Relaxed structures: Ag3Al4

In Ag3Al4, one Al atom in 20 (next to 4 Ag and 8 Al) was replaced by B or Cd. All runs used one cell of 35 atoms, in which the atoms and the lattice relaxed.

B substituting for Al (next to 4 Ag and 8 Al) in Ag3Al4 (I4/mmm), 1 in 20, relaxed in r2SCAN (VASP):
{"group": "I4", "cell": {"a": 6.408, "c": 28.154}, "sites": [["Ag", "2a", 0, 0, 0.2989], ["Ag", "2a", 0, 0, 0.7232], ["Ag", "2a", 0, 0, 0.8719], ["Ag", "8c", 0.0985, 0.2945, 0.3748], ["Ag", "8c", 0.1005, 0.3013, 0.7984], ["Ag", "8c", 0.1006, 0.2999, 0.2224], ["Al", "2a", 0, 0, 0.0119], ["Al", "2a", 0, 0, 0.1544], ["Al", "2a", 0, 0, 0.5905], ["Al", "8c", 0.0875, 0.2968, 0.0838], ["Al", "8c", 0.0937, 0.2988, 0.9392], ["Al", "8c", 0.1, 0.3034, 0.6545], ["Al", "8c", 0.109, 0.3107, 0.5103], ["B", "2a", 0, 0, 0.5152]]}

B substituting for Al (next to 4 Ag and 8 Al) in Ag3Al4 (I4/mmm), 1 in 20, relaxed in PBEsol (VASP):
{"group": "I4", "cell": {"a": 6.418, "c": 27.785}, "sites": [["Ag", "2a", 0, 0, 0.2984], ["Ag", "2a", 0, 0, 0.725], ["Ag", "2a", 0, 0, 0.8709], ["Ag", "8c", 0.0984, 0.294, 0.3731], ["Ag", "8c", 0.1001, 0.3015, 0.7986], ["Ag", "8c", 0.1009, 0.3, 0.224], ["Al", "2a", 0, 0, 0.0107], ["Al", "2a", 0, 0, 0.1567], ["Al", "2a", 0, 0, 0.5922], ["Al", "8c", 0.0875, 0.2969, 0.0843], ["Al", "8c", 0.0988, 0.3003, 0.9366], ["Al", "8c", 0.1004, 0.3035, 0.657], ["Al", "8c", 0.1088, 0.311, 0.5088], ["B", "2a", 0, 0, 0.516]]}

Cd substituting for Al (next to 4 Ag and 8 Al) in Ag3Al4 (I4/mmm), 1 in 20, relaxed in r2SCAN (VASP):
{"group": "I4", "cell": {"a": 6.415, "c": 28.216}, "sites": [["Ag", "2a", 0, 0, 0.3001], ["Ag", "2a", 0, 0, 0.7235], ["Ag", "2a", 0, 0, 0.8755], ["Ag", "8c", 0.0993, 0.2999, 0.2238], ["Ag", "8c", 0.1004, 0.2994, 0.7991], ["Ag", "8c", 0.1023, 0.3035, 0.3742], ["Al", "2a", 0, 0, 0.0151], ["Al", "2a", 0, 0, 0.1561], ["Al", "2a", 0, 0, 0.586], ["Al", "8c", 0.0929, 0.2986, 0.9442], ["Al", "8c", 0.1003, 0.2997, 0.656], ["Al", "8c", 0.1014, 0.2997, 0.0863], ["Al", "8c", 0.1027, 0.3049, 0.516], ["Cd", "2a", 0, 0, 0.4454]]}

Cd substituting for Al (next to 4 Ag and 8 Al) in Ag3Al4 (I4/mmm), 1 in 20, relaxed in PBEsol (VASP):
{"group": "I4", "cell": {"a": 6.422, "c": 27.856}, "sites": [["Ag", "2a", 0, 0, 0.3], ["Ag", "2a", 0, 0, 0.725], ["Ag", "2a", 0, 0, 0.874], ["Ag", "8c", 0.0994, 0.2998, 0.2253], ["Ag", "8c", 0.1004, 0.2994, 0.7992], ["Ag", "8c", 0.1019, 0.3032, 0.373], ["Al", "2a", 0, 0, 0.014], ["Al", "2a", 0, 0, 0.1584], ["Al", "2a", 0, 0, 0.5867], ["Al", "8c", 0.0952, 0.2991, 0.9417], ["Al", "8c", 0.1002, 0.2998, 0.6582], ["Al", "8c", 0.1018, 0.2994, 0.0869], ["Al", "8c", 0.1027, 0.3054, 0.5152], ["Cd", "2a", 0, 0, 0.4442]]}
